BeZnPbSiAs4 (I-4)

This crystal was modelled from Be2GeSiAs4 (I-4) by replacing 50% of the Be by Mn in an ordered pattern, then replacing Mn by Zn, then replacing Ge by Pb.

r2SCAN: meta-GGA DFT (our DFT code), gave the structure
HSE06: hybrid DFT (VASP), at the r2SCAN geometry
PBEsol: plane-wave DFT (our DFT code), relaxed for itself
MACE-MPA-0: machine-learned potential, relaxed for itself

Computing times, on virtual CPUs of a shared AMD EPYC server
Method | k-points | One run
r2SCAN (our DFT code) | 9×9×9 | 2.9 min on 1 CPU
r2SCAN (GPAW) | 9×9×9 | not given
PBEsol (our DFT code) | 9×9×9 | 1.7 min on 1 CPU
MN15-L (VASP) | 9×9×9 | not given
LAK (VASP) | 9×9×9 | not given
HSE06 (VASP) | 5×5×5 | not given
HSE12 (VASP) | 5×5×5 | not given
MACE-MPA-0 | n/a | under 1 s on 1 CPU
One run is the wall time to compute the 8-atom cell from scratch, at fixed geometry with those k-points, plus any analysis of its bands, orbitals and charges, which differs between methods.

Spin-orbit coupling is left out of the properties listed below, though the crystal holds Pb. The density of states is a broadened average over interpolated bands, and can be 20% or more from the value at the Fermi level itself.

Property | Method and value
Band gap (eV) | r2SCAN gives 0.05, HSE06 gives 0.40, PBEsol gives 0.00
Formation energy (eV/atom) | r2SCAN gives −0.170, PBEsol gives −0.054, MACE-MPA-0 gives −0.078
Volume per atom (Å³) | r2SCAN gives 22.54, PBEsol gives 22.25, MACE-MPA-0 gives 23.09
Bulk modulus (GPa) | MACE-MPA-0 gives 64
Density of states at E_F (states/eV per atom) | PBEsol gives 0.04
Highest phonon at Γ (cm⁻¹) | PBEsol gives 477, MACE-MPA-0 gives 457

At 0 K, PBEsol finds no imaginary vibration at the zone centre.

The crystal is tetragonal (I-4). Its primitive cell in extended XYZ format, in Å:
8
Lattice="-2.8066 2.8066 5.7218 2.8066 -2.8066 5.7218 2.8066 2.8066 -5.7218" pbc="T T T"
Zn 0 0 0
Be 2.807 0 2.861
Si 0 2.807 2.861
Pb 0 0 5.722
As -1.482 1.545 7.329
As 1.545 1.482 4.114
As 4.289 1.262 1.607
As 1.262 1.324 -1.607